Crystal record: RuIrNiSi6 (I4mm)

RuIrNiSi6 was modelled from RuCoNiSi6 (I4mm; itself made from CoSi2 by substitution) by replacing Co by Ir.

Method
PBE: plane-wave DFT (VASP), gave the structure
SevenNet-0: machine-learned potential, relaxed for itself

Computing times, on virtual CPUs of a shared server
Method | k-points | One run
PBE (VASP) | 8×8×8 | 3.2 min on 1 CPU
TPSS (VASP) | 8×8×8 | 2.9 min on 6 CPUs
SevenNet-0 | n/a | under 1 s on 1 CPU
One run is the wall time to compute the 9-atom cell from scratch, at fixed geometry with those k-points, plus any analysis of its bands, orbitals and charges, which differs between methods.

A machine-learned potential finds that this structure, once disturbed, distorts and gains at least 23 meV per atom. The density of states is a broadened average over interpolated bands, and can be 20% or more from the value at the Fermi level itself. The properties listed below are for a state with no moment on Ni.

Structure
The crystal is tetragonal (I4mm). Its primitive cell in JSON:
{"lattice_angstrom": [[0.0, -3.9235, 0.0], [-3.9235, 0.0, 0.0], [1.9618, -1.9618, -8.6137]], "species": ["Si", "Si", "Si", "Si", "Si", "Si", "Ir", "Ni", "Ru"], "fractional": [[0.7557, 0.7443, 0.4886], [0.91, 0.59, 0.1801], [0.0843, 0.4157, 0.8315], [0.2557, 0.2443, 0.4886], [0.41, 0.09, 0.1801], [0.5843, 0.9157, 0.8315], [0.9941, 0.0059, 0.0118], [0.3337, 0.6663, 0.3326], [0.6724, 0.3276, 0.6552]]}

Properties
Method | Formation energy (eV/atom) | Volume per atom (Å³) | Bulk modulus (GPa) | Density of states at E_F (states/eV per atom)
PBE | −0.385 | 14.73 | n/a | 0.41
SevenNet-0 | −0.441 | 14.49 | 139 | n/a

It has no band gap in PBE.

Stability
At 0 K, SevenNet-0 finds it unstable, with imaginary vibration in a supercell of 36 atoms (down to 98i cm⁻¹).